Relaxed structures: Co

Films of Co with (111) faces were cut to different thicknesses. Each has the bulk's composition, and bare surfaces. The in-plane lattice was held at the bulk's, and all atoms relaxed.

The (111) surface of Co (Fm-3m), 16.1 Å film, spin-polarized, relaxed in PBEsol (VASP):
8
Lattice="2.4481 0 0 -1.224 2.1201 0 0 0 27.047" pbc="T T F"
Co 0 1.413 6.561
Co 1.224 0.707 8.498
Co 0 0 10.536
Co 0 1.413 12.514
Co 1.224 0.707 14.533
Co 0 0 16.511
Co 0 1.413 18.549
Co 1.224 0.707 20.486

The (111) surface of Co (Fm-3m), 22.1 Å film, spin-polarized, relaxed in PBEsol (VASP):
11
Lattice="2.4481 0 0 -1.224 2.1201 0 0 0 33.0671" pbc="T T F"
Co 0 1.413 6.575
Co 1.224 0.707 8.512
Co 0 0 10.545
Co 0 1.413 12.53
Co 1.224 0.707 14.536
Co 0 0 16.534
Co 0 1.413 18.531
Co 1.224 0.707 20.537
Co 0 0 22.522
Co 0 1.413 24.555
Co 1.224 0.707 26.492
